Relaxed structures: TiVMo6

In TiVMo6, one V atom in 4 was replaced by Zr or Sn. All runs used one cell of 32 atoms, in which the atoms and the lattice relaxed.

TiVMo6 (P4/mmm), relaxed in r2SCAN+D3(BJ)-ATM:
{"group": "P4/mmm", "cell": {"a": 4.41, "c": 6.242}, "sites": [["Mo", "1b", 0, 0, 0.5], ["Mo", "1c", 0.5, 0.5, 0], ["Mo", "4i", 0, 0.5, 0.2536], ["Ti", "1a", 0, 0, 0], ["V", "1d", 0.5, 0.5, 0.5]]}

TiVMo6 (P4/mmm), relaxed in HSE06:
{"group": "P4/mmm", "cell": {"a": 4.398, "c": 6.227}, "sites": [["Mo", "1b", 0, 0, 0.5], ["Mo", "1c", 0.5, 0.5, 0], ["Mo", "4i", 0, 0.5, 0.2542], ["Ti", "1a", 0, 0, 0], ["V", "1d", 0.5, 0.5, 0.5]]}

Zr substituting for V in TiVMo6 (P4/mmm), 1 in 4, relaxed in r2SCAN:
{"group": "I4/mmm", "cell": {"a": 8.889, "c": 12.571}, "sites": [["Mo", "4d", 0, 0.5, 0.25], ["Mo", "4e", 0, 0, 0.2479], ["Mo", "8h", 0.2479, 0.2479, 0], ["Mo", "16n", 0, 0.2488, 0.1227], ["Mo", "16n", 0, 0.2557, 0.3743], ["Ti", "8f", 0.25, 0.25, 0.25], ["V", "2a", 0, 0, 0], ["V", "4c", 0, 0.5, 0], ["Zr", "2b", 0, 0, 0.5]]}

Zr substituting for V in TiVMo6 (P4/mmm), 1 in 4, relaxed in PBEsol:
{"group": "I4/mmm", "cell": {"a": 8.825, "c": 12.479}, "sites": [["Mo", "4d", 0, 0.5, 0.25], ["Mo", "4e", 0, 0, 0.2522], ["Mo", "8h", 0.2479, 0.2479, 0.5], ["Mo", "16n", 0, 0.249, 0.3771], ["Mo", "16n", 0, 0.2553, 0.1257], ["Ti", "8f", 0.25, 0.25, 0.25], ["V", "2b", 0, 0, 0.5], ["V", "4c", 0, 0.5, 0], ["Zr", "2a", 0, 0, 0]]}

Zr substituting for V in TiVMo6 (P4/mmm), 1 in 4, relaxed in r2SCAN+D3(BJ)-ATM:
{"group": "I4/mmm", "cell": {"a": 8.866, "c": 12.539}, "sites": [["Mo", "4d", 0, 0.5, 0.25], ["Mo", "4e", 0, 0, 0.2521], ["Mo", "8h", 0.2479, 0.2479, 0.5], ["Mo", "16n", 0, 0.2488, 0.3773], ["Mo", "16n", 0, 0.2556, 0.1257], ["Ti", "8f", 0.25, 0.25, 0.25], ["V", "2b", 0, 0, 0.5], ["V", "4c", 0, 0.5, 0], ["Zr", "2a", 0, 0, 0]]}

Zr substituting for V in TiVMo6 (P4/mmm), 1 in 4, relaxed in HSE06:
{"group": "I4/mmm", "cell": {"a": 8.845, "c": 12.509}, "sites": [["Mo", "4d", 0, 0.5, 0.25], ["Mo", "4e", 0, 0, 0.2481], ["Mo", "8h", 0.248, 0.248, 0], ["Mo", "16n", 0, 0.2485, 0.1223], ["Mo", "16n", 0, 0.2561, 0.3744], ["Ti", "8f", 0.25, 0.25, 0.25], ["V", "2a", 0, 0, 0], ["V", "4c", 0, 0.5, 0], ["Zr", "2b", 0, 0, 0.5]]}

Sn substituting for V in TiVMo6 (P4/mmm), 1 in 4, relaxed in r2SCAN:
{"group": "I4/mmm", "cell": {"a": 8.896, "c": 12.542}, "sites": [["Mo", "4d", 0, 0.5, 0.25], ["Mo", "4e", 0, 0, 0.2493], ["Mo", "8h", 0.2494, 0.2494, 0.5], ["Mo", "16n", 0, 0.2487, 0.3774], ["Mo", "16n", 0, 0.2585, 0.1266], ["Sn", "2a", 0, 0, 0], ["Ti", "8f", 0.25, 0.25, 0.25], ["V", "2b", 0, 0, 0.5], ["V", "4c", 0, 0.5, 0]]}

Sn substituting for V in TiVMo6 (P4/mmm), 1 in 4, relaxed in PBEsol:
{"group": "I4/mmm", "cell": {"a": 8.833, "c": 12.457}, "sites": [["Mo", "4d", 0, 0.5, 0.25], ["Mo", "4e", 0, 0, 0.2495], ["Mo", "8h", 0.2493, 0.2493, 0.5], ["Mo", "16n", 0, 0.2487, 0.3771], ["Mo", "16n", 0, 0.2584, 0.1268], ["Sn", "2a", 0, 0, 0], ["Ti", "8f", 0.25, 0.25, 0.25], ["V", "2b", 0, 0, 0.5], ["V", "4c", 0, 0.5, 0]]}

Sn substituting for V in TiVMo6 (P4/mmm), 1 in 4, relaxed in r2SCAN+D3(BJ)-ATM:
{"group": "I4/mmm", "cell": {"a": 8.873, "c": 12.511}, "sites": [["Mo", "4d", 0, 0.5, 0.25], ["Mo", "4e", 0, 0, 0.2493], ["Mo", "8h", 0.2494, 0.2494, 0.5], ["Mo", "16n", 0, 0.2487, 0.3773], ["Mo", "16n", 0, 0.2584, 0.1267], ["Sn", "2a", 0, 0, 0], ["Ti", "8f", 0.25, 0.25, 0.25], ["V", "2b", 0, 0, 0.5], ["V", "4c", 0, 0.5, 0]]}

Sn substituting for V in TiVMo6 (P4/mmm), 1 in 4, relaxed in HSE06:
{"group": "I4/mmm", "cell": {"a": 8.856, "c": 12.472}, "sites": [["Mo", "4d", 0, 0.5, 0.25], ["Mo", "4e", 0, 0, 0.249], ["Mo", "8h", 0.2495, 0.2495, 0.5], ["Mo", "16n", 0, 0.2486, 0.3778], ["Mo", "16n", 0, 0.2587, 0.1265], ["Sn", "2a", 0, 0, 0], ["Ti", "8f", 0.25, 0.25, 0.25], ["V", "2b", 0, 0, 0.5], ["V", "4c", 0, 0.5, 0]]}
